Relaxed structures: Sr2CaIr

In Sr2CaIr, one Ir atom in 8 was replaced by Fe or Co. All runs used one cell of 32 atoms, in which the atoms and the lattice relaxed.

Sr2CaIr (Pnma), relaxed in r2SCAN+rVV10:
{"group": "Pnma", "cell": {"a": 7.867, "b": 9.764, "c": 6.87}, "sites": [["Ca", "4c", 0.0537, 0.25, 0.3384], ["Ir", "4c", 0.1272, 0.75, 0.0208], ["Sr", "8d", 0.1658, 0.0691, 0.8294]]}

Sr2CaIr (Pnma), relaxed in HSE06:
{"group": "Pnma", "cell": {"a": 7.913, "b": 9.883, "c": 6.94}, "sites": [["Ca", "4c", 0.0563, 0.25, 0.3344], ["Ir", "4c", 0.1269, 0.75, 0.0212], ["Sr", "8d", 0.1643, 0.0697, 0.8282]]}

Sr2CaIr (Pnma), relaxed in HISS:
{"group": "Pnma", "cell": {"a": 7.921, "b": 9.896, "c": 6.955}, "sites": [["Ca", "4c", 0.0572, 0.25, 0.3335], ["Ir", "4c", 0.1268, 0.75, 0.0206], ["Sr", "8d", 0.1638, 0.0701, 0.8277]]}

Fe substituting for Ir in Sr2CaIr (Pnma), 1 in 8, spin-polarized, relaxed in r2SCAN:
32
Lattice="-7.9392 0 -6.9645 7.9139 0 -6.9351 0.0126 -9.9208 6.9498" pbc="T T T"
Ca -0.449 -2.467 -11.587
Sr 2.634 -0.789 -9.196
Sr -1.356 -4.267 -8.176
Sr -1.312 -0.733 -8.16
Ir 0.99 -2.533 -7.106
Ir -1.006 -7.441 -6.803
Sr 1.228 -9.285 -5.839
Sr 1.228 -5.596 -5.839
Ca -4.43 -2.46 -5.805
Ca 3.496 -2.5 -5.79
Sr -2.656 -9.235 -4.655
Sr -2.656 -5.646 -4.655
Sr 5.355 -5.581 -4.679
Ca -0.437 -2.493 -4.637
Ir -4.964 -7.441 -3.617
Fe 2.917 -7.441 -3.526
Ir -2.949 -2.489 -3.362
Ir 4.978 -2.472 -3.347
Sr -5.265 -4.309 -2.309
Sr 2.661 -0.651 -2.295
Ca 0.317 -7.441 -2.25
Sr 2.647 -4.172 -2.247
Sr -1.299 -4.227 -1.21
Sr -1.343 -0.693 -1.226
Ca -3.524 -7.441 -1.112
Ca 4.453 -7.441 -1.015
Ir 1.003 -2.427 -0.156
Ir -1.019 -7.441 0.204
Sr 1.34 -9.223 1.177
Sr 1.34 -5.658 1.177
Sr -2.559 -9.3 2.256
Ca 0.436 -7.441 4.588

Fe substituting for Ir in Sr2CaIr (Pnma), 1 in 8, spin-polarized, relaxed in r2SCAN+rVV10:
32
Lattice="-7.9139 0 -6.9107 7.8875 0 -6.8801 0.0132 -9.8395 6.8954" pbc="T T T"
Ca -0.432 -2.448 -11.472
Sr 2.618 -0.776 -9.135
Sr -1.361 -4.237 -8.1
Sr -1.317 -0.716 -8.085
Ir 0.985 -2.507 -7.054
Ir -1.003 -7.38 -6.745
Sr 1.233 -9.212 -5.8
Sr 1.233 -5.547 -5.8
Ca 3.5 -2.48 -5.766
Ca -4.401 -2.44 -5.782
Sr -2.639 -9.167 -4.61
Sr -2.639 -5.592 -4.61
Sr 5.342 -5.53 -4.631
Ca -0.418 -2.472 -4.576
Ir -4.949 -7.38 -3.597
Fe 2.909 -7.38 -3.503
Ir -2.94 -2.471 -3.331
Ir 4.961 -2.449 -3.316
Ca 0.306 -7.38 -2.259
Sr -5.258 -4.28 -2.301
Sr 2.643 -0.64 -2.286
Sr 2.631 -4.144 -2.239
Sr -1.304 -4.203 -1.19
Sr -1.347 -0.682 -1.204
Ca -3.528 -7.38 -1.086
Ca 4.42 -7.38 -0.987
Ir 0.998 -2.413 -0.159
Ir -1.016 -7.38 0.203
Sr 1.343 -9.155 1.157
Sr 1.343 -5.604 1.157
Sr -2.545 -9.229 2.249
Ca 0.419 -7.38 4.531

Fe substituting for Ir in Sr2CaIr (Pnma), 1 in 8, spin-polarized, relaxed in HISS:
32
Lattice="-7.9757 0 -7.0119 7.9487 0 -6.9804 0.0135 -10.0572 6.9961" pbc="T T T"
Ca -0.46 -2.492 -11.68
Sr 2.657 -0.851 -9.23
Sr -1.36 -4.319 -8.246
Sr -1.304 -0.78 -8.225
Ir 0.995 -2.611 -7.164
Ir -1.004 -7.543 -6.811
Sr 1.205 -9.44 -5.906
Sr 1.205 -5.646 -5.906
Ca -4.466 -2.495 -5.822
Ca 3.496 -2.533 -5.806
Sr -2.678 -9.359 -4.686
Sr -2.678 -5.727 -4.686
Sr 5.403 -5.644 -4.732
Ca -0.447 -2.537 -4.684
Fe 2.969 -7.543 -3.655
Ir -4.982 -7.543 -3.636
Ir -2.967 -2.502 -3.382
Ir 4.996 -2.527 -3.366
Sr -5.272 -4.378 -2.322
Sr 2.69 -0.651 -2.307
Ca 0.224 -7.543 -2.246
Sr 2.671 -4.178 -2.234
Sr -1.291 -4.249 -1.229
Sr -1.346 -0.71 -1.25
Ca -3.53 -7.543 -1.129
Ca 4.498 -7.543 -0.973
Ir 1.008 -2.417 -0.168
Ir -1.03 -7.543 0.234
Sr 1.34 -9.334 1.204
Sr 1.34 -5.752 1.204
Sr -2.545 -9.442 2.248
Ca 0.448 -7.543 4.65

Co substituting for Ir in Sr2CaIr (Pnma), 1 in 8, relaxed in r2SCAN:
32
Lattice="-7.8907 0 -6.9389 7.8781 0 -6.9242 0.0063 -9.8747 6.9316" pbc="T T T"
Ca -0.45 -2.468 -11.547
Sr 2.632 -0.751 -9.183
Sr -1.324 -4.246 -8.137
Sr -1.297 -0.693 -8.131
Ir 0.994 -2.499 -7.072
Ir -1.016 -7.406 -6.796
Sr 1.268 -9.202 -5.765
Sr 1.268 -5.61 -5.765
Ca -4.391 -2.456 -5.782
Ca 3.493 -2.482 -5.775
Sr -2.642 -9.183 -4.656
Sr -2.642 -5.629 -4.656
Sr 5.252 -5.616 -4.656
Ca -0.443 -2.469 -4.615
Ir -4.949 -7.406 -3.602
Co 2.94 -7.406 -3.574
Ir -2.94 -2.488 -3.331
Ir 4.945 -2.45 -3.323
Ca 0.46 -7.406 -2.298
Sr -5.243 -4.278 -2.282
Sr 2.639 -4.186 -2.251
Sr 2.641 -0.659 -2.275
Sr -1.29 -4.244 -1.199
Sr -1.318 -0.691 -1.205
Ca -3.5 -7.406 -1.133
Ca 4.386 -7.406 -1.137
Ir 1 -2.439 -0.14
Ir -0.998 -7.406 0.146
Sr 1.313 -9.182 1.187
Sr 1.313 -5.63 1.187
Sr -2.626 -9.196 2.268
Ca 0.424 -7.406 4.596

Co substituting for Ir in Sr2CaIr (Pnma), 1 in 8, relaxed in PBEsol:
32
Lattice="-7.7904 0 -6.795 7.7811 0 -6.7841 0.0047 -9.7057 6.7895" pbc="T T T"
Ca -0.411 -2.428 -11.27
Sr 2.589 -0.712 -9.017
Sr -1.313 -4.19 -7.947
Sr -1.292 -0.663 -7.943
Ir 0.981 -2.449 -6.948
Ir -0.999 -7.279 -6.636
Sr 1.272 -9.055 -5.656
Sr 1.272 -5.503 -5.656
Ca -4.303 -2.417 -5.701
Ca 3.483 -2.436 -5.696
Sr -2.598 -9.041 -4.545
Sr -2.598 -5.518 -4.545
Sr 5.191 -5.509 -4.542
Ca -0.407 -2.425 -4.481
Ir -4.884 -7.279 -3.553
Co 2.911 -7.279 -3.538
Ir -2.907 -2.439 -3.238
Ir 4.879 -2.414 -3.232
Ca 0.431 -7.279 -2.295
Sr -5.189 -4.213 -2.25
Sr 2.594 -4.14 -2.227
Sr 2.597 -0.639 -2.245
Sr -1.288 -4.19 -1.153
Sr -1.308 -0.663 -1.157
Ca -3.487 -7.279 -1.079
Ca 4.298 -7.279 -1.088
Ir 0.986 -2.404 -0.158
Ir -0.982 -7.279 0.161
Sr 1.304 -9.042 1.146
Sr 1.304 -5.517 1.146
Sr -2.59 -9.05 2.243
Ca 0.391 -7.279 4.468

Co substituting for Ir in Sr2CaIr (Pnma), 1 in 8, relaxed in r2SCAN+rVV10:
32
Lattice="-7.864 0 -6.8849 7.852 0 -6.8709 0.006 -9.7954 6.8779" pbc="T T T"
Ca -0.431 -2.449 -11.435
Sr 2.616 -0.737 -9.122
Sr -1.327 -4.219 -8.063
Sr -1.3 -0.68 -8.058
Ir 0.991 -2.476 -7.021
Ir -1.012 -7.347 -6.74
Ca 3.498 -2.462 -5.752
Ca -4.36 -2.436 -5.759
Sr 1.274 -9.132 -5.728
Sr 1.274 -5.561 -5.728
Sr -2.625 -9.115 -4.611
Sr -2.625 -5.578 -4.611
Sr 5.241 -5.565 -4.611
Ca -0.425 -2.449 -4.557
Ir -4.932 -7.347 -3.58
Co 2.93 -7.347 -3.553
Ir -2.929 -2.467 -3.3
Ir 4.928 -2.43 -3.293
Ca 0.445 -7.347 -2.303
Sr -5.234 -4.249 -2.274
Sr 2.624 -0.648 -2.267
Sr 2.622 -4.16 -2.244
Sr -1.294 -4.218 -1.18
Sr -1.321 -0.679 -1.185
Ca -3.504 -7.347 -1.104
Ca 4.353 -7.347 -1.108
Ir 0.997 -2.421 -0.143
Ir -0.994 -7.347 0.148
Sr 1.316 -9.116 1.168
Sr 1.316 -5.577 1.168
Sr -2.611 -9.128 2.26
Ca 0.406 -7.347 4.537

Co substituting for Ir in Sr2CaIr (Pnma), 1 in 8, relaxed in HSE06:
32
Lattice="-7.9079 0 -6.9534 7.8968 0 -6.9404 0.0056 -9.9045 6.9469" pbc="T T T"
Ca -0.452 -2.477 -11.576
Sr 2.641 -0.737 -9.205
Sr -1.32 -4.262 -8.154
Sr -1.301 -0.696 -8.145
Ir 0.995 -2.503 -7.097
Ir -1.009 -7.428 -6.803
Sr 1.275 -9.228 -5.781
Sr 1.275 -5.629 -5.781
Ca -4.405 -2.468 -5.794
Ca 3.497 -2.484 -5.787
Sr -2.648 -9.212 -4.667
Sr -2.648 -5.645 -4.667
Sr 5.253 -5.636 -4.664
Ca -0.447 -2.475 -4.629
Ir -4.955 -7.428 -3.62
Co 2.952 -7.428 -3.558
Ir -2.95 -2.485 -3.332
Ir 4.952 -2.467 -3.325
Ca 0.467 -7.428 -2.297
Sr -5.251 -4.285 -2.291
Sr 2.647 -4.216 -2.258
Sr 2.651 -0.667 -2.284
Sr -1.296 -4.256 -1.198
Sr -1.314 -0.691 -1.207
Ca -3.505 -7.428 -1.143
Ca 4.4 -7.428 -1.149
Ir 1 -2.449 -0.15
Ir -1.001 -7.428 0.157
Sr 1.311 -9.208 1.186
Sr 1.311 -5.649 1.186
Sr -2.644 -9.221 2.277
Ca 0.431 -7.428 4.608

Co substituting for Ir in Sr2CaIr (Pnma), 1 in 8, relaxed in HISS:
32
Lattice="-7.9242 0 -6.9721 7.9119 0 -6.9578 0.0061 -9.9095 6.9649" pbc="T T T"
Ca -0.458 -2.478 -11.611
Sr 2.648 -0.728 -9.219
Sr -1.317 -4.265 -8.181
Sr -1.305 -0.706 -8.168
Ir 0.996 -2.504 -7.115
Ir -1.002 -7.432 -6.821
Sr 1.275 -9.233 -5.804
Sr 1.275 -5.631 -5.804
Ca -4.423 -2.471 -5.803
Ca 3.495 -2.484 -5.796
Sr -2.653 -9.215 -4.678
Sr -2.653 -5.649 -4.678
Sr 5.263 -5.64 -4.681
Ca -0.452 -2.477 -4.646
Ir -4.961 -7.432 -3.625
Co 2.962 -7.432 -3.554
Ir -2.959 -2.475 -3.347
Ir 4.959 -2.48 -3.34
Ca 0.441 -7.432 -2.291
Sr -5.257 -4.281 -2.3
Sr 2.654 -4.226 -2.254
Sr 2.661 -0.674 -2.293
Sr -1.299 -4.248 -1.203
Sr -1.311 -0.69 -1.216
Ca -3.515 -7.432 -1.14
Ca 4.428 -7.432 -1.143
Ir 1.002 -2.45 -0.15
Ir -1.011 -7.432 0.161
Sr 1.315 -9.205 1.183
Sr 1.315 -5.659 1.183
Sr -2.649 -9.224 2.277
Ca 0.437 -7.432 4.617
